Mn3FePt12 (P4/mmm)

Mn3FePt12 was modelled from Mn3FeNi12 (P4/mmm; itself made from MnNi3 by substitution) by replacing Ni by Pt.

Method
VASP relaxed the cell in LDA, with PBE PAW potentials (Mn_pv, Fe, Pt), a 500 eV cutoff, Gaussian smearing of 0.1 eV. That geometry also served for all-electron PBEsol (FLEUR). A copy was also relaxed with the machine-learned potential PET-OMat-S.

Computing times, on virtual CPUs of a shared server
Method | k-points | One run
LDA (VASP) | 8×8×2 | not given
PBEsol (FLEUR) | 8×8×2 | 25 min on 8 CPUs
PET-OMat-S | n/a | under 1 s on 1 CPU
One run is the wall time to compute the 16-atom cell from scratch, at fixed geometry with those k-points, plus any analysis of its bands, orbitals and charges, which differs between methods.

The density of states is a broadened average over interpolated bands, and can be 20% or more from the value at the Fermi level itself. The formation energy's elemental references include antiferromagnetic fcc Mn. Bulk Mn3FePt12 was computed with parallel spins. At its relaxed geometry under LDA, one antiparallel start ends within 15 meV per magnetic atom, so the true order is left open.

Structure
The crystal is tetragonal (P4/mmm). Its primitive cell in POSCAR format:
Mn3FePt12
1.0
-3.8442 0 0
0 -3.8442 0
0 0 15.3873
Mn Fe Pt
3 1 12
Direct
0 0 0.7501
0 0 0
0 0 0.2499
0 0 0.5
0.5 0.5 0.7493
0.5 0 0.8747
0 0.5 0.8747
0.5 0.5 0
0.5 0 0.1253
0 0.5 0.1253
0.5 0.5 0.2507
0.5 0 0.3764
0 0.5 0.3764
0.5 0.5 0.5
0.5 0 0.6236
0 0.5 0.6236

Stability
At 0 K, PET-OMat-S finds no imaginary vibration in a supercell of 64 atoms.

Properties
Formation energy (eV/atom): LDA gives −0.198, PET-OMat-S gives −0.332
Spin moment per atom (μB): LDA gives 1.03, PBEsol gives 1.06
Volume per atom (Å³): LDA gives 14.21, PET-OMat-S gives 15.06
Bulk modulus (GPa): PET-OMat-S gives 192
Density of states within 0.4 eV of E_F (states/eV per atom): LDA gives 0.90, PBEsol gives 0.81

It has no band gap in LDA, and the states at the Fermi level are mainly Pt d.